Monoclinic Ca4Zn2N2AsP from first principles

This crystal was built from Sr2ZnNAs (P21/m) by replacing 50% of the As by P in an ordered pattern, then replacing Sr by Ca.

Method
Structure relaxed by HSE06 in the program VASP. Also run on that structure: mBEEF (VASP). Relaxed separately: r2SCAN (VASP) and the machine-learned potential MACE-MPA-0+D3(BJ).

Computing times, on virtual CPUs of a shared AMD EPYC server
Method | k-points | One run
HSE06 (VASP) | 3×4×2 | 5.8 min on 16 CPUs
r2SCAN (VASP) | 4×7×3 | 3.3 min on 4 CPUs
mBEEF (VASP) | 4×7×3 | 6.7 min on 2 CPUs
MACE-MPA-0+D3(BJ) | n/a | under 1 s on 1 CPU
One run is the wall time to compute the 10-atom cell from scratch, at fixed geometry with those k-points, plus any analysis of its bands, orbitals and charges, which differs between methods. Semilocal runs correct the energies, forces and stresses of HSE06 (VASP) for a coarse k-mesh, and a single run's time leaves them out.

The formation energy's elemental references include orthorhombic P. mBEEF is a meta-GGA that was fitted to molecules, solids and adsorption together. mBEEF typically makes a semiconductor's gap 0.5 eV too narrow. The HSE06 k-mesh is coarse, which can put its gap about 0.05 eV off.

Properties
Property | Method and value
Band gap (eV) | HSE06 gives 1.57, r2SCAN gives 1.08, mBEEF gives 1.20
Formation energy (eV/atom) | HSE06 gives −0.926, r2SCAN gives −1.059, MACE-MPA-0+D3(BJ) gives −0.968
Volume per atom (Å³) | HSE06 gives 19.37, r2SCAN gives 19.24, MACE-MPA-0+D3(BJ) gives 18.34
Bulk modulus (GPa) | MACE-MPA-0+D3(BJ) gives 71
Harmonic-mean electron mass (m_e) | r2SCAN gives 0.732
Harmonic-mean hole mass (m_e) | r2SCAN gives 0.28

In HSE06 the gap is indirect. PBEsol in the program Quantum ESPRESSO disagrees on the band gap, giving 0.64 eV.

Stability
At 0 K, MACE-MPA-0+D3(BJ) finds no imaginary vibration in a supercell of 40 atoms.

Structure
The crystal is monoclinic, Pm (No. 6), with a = 6.691 Å, b = 3.809 Å, c = 7.960 Å, β = 107.3°. Its sites are N 1b (0.833, 1/2, 0.828), 1a (0.170, 0, 0.173); Zn 1b (0.534, 1/2, 0.748), 1a (0.472, 0, 0.254); P 1b (0.689, 1/2, 0.302); As 1a (0.304, 0, 0.695); Ca 1b (0.170, 1/2, 0.372), 1a (0.826, 0, 0.625), 1b (0.191, 1/2, 0.967), 1a (0.811, 0, 0.036).